Relaxed structures: Fe2NiGa

One point defect at a time was put into Fe2NiGa: Ga-on-Fe antisite; Ga vacancy; Fe-on-Ga antisite. The perfect cell has 32 atoms. Its lattice was held, and the atoms relaxed.

A neutral Ga-on-Fe antisite in Fe2NiGa (P4/mmm), 32-atom cell, spin-polarized, relaxed in PBEsol:
{"group": "Fmmm", "cell": {"a": 7.559, "b": 13.923, "c": 13.923}, "sites": [["Fe", "4b", 0, 0, 0.5], ["Fe", "8c", 0, 0.25, 0.25], ["Fe", "8h", 0, 0.2482, 0], ["Fe", "8i", 0, 0, 0.2509], ["Fe", "16m", 0, 0.1246, 0.3746], ["Fe", "16m", 0, 0.1272, 0.1253], ["Ga", "4a", 0, 0, 0], ["Ga", "16k", 0.25, 0.1241, 0.25], ["Ga", "16o", 0.2438, 0.1294, 0.5], ["Ni", "16j", 0.25, 0.25, 0.1268], ["Ni", "16n", 0.2474, 0, 0.1236]]}

A neutral Ga vacancy in Fe2NiGa (P4/mmm), 32-atom cell, spin-polarized, relaxed in PBEsol:
{"group": "I4/mmm", "cell": {"a": 9.845, "c": 7.559}, "sites": [["Fe", "16k", 0.1249, 0.3751, 0.25], ["Fe", "16m", 0.1232, 0.1232, 0.2444], ["Ga", "2b", 0, 0, 0.5], ["Ga", "4c", 0, 0.5, 0], ["Ga", "8h", 0.2499, 0.2499, 0.5], ["Ni", "8i", 0, 0.2447, 0], ["Ni", "8j", 0, 0.2492, 0.5]]}

A neutral Fe-on-Ga antisite in Fe2NiGa (P4/mmm), 32-atom cell, spin-polarized, relaxed in PBEsol:
{"group": "I4/mmm", "cell": {"a": 9.845, "c": 7.559}, "sites": [["Fe", "2a", 0, 0, 0], ["Fe", "16k", 0.1251, 0.3749, 0.25], ["Fe", "16m", 0.1239, 0.1239, 0.2482], ["Ga", "2b", 0, 0, 0.5], ["Ga", "4c", 0, 0.5, 0], ["Ga", "8h", 0.2497, 0.2497, 0.5], ["Ni", "8i", 0, 0.2497, 0], ["Ni", "8j", 0, 0.25, 0.5]]}
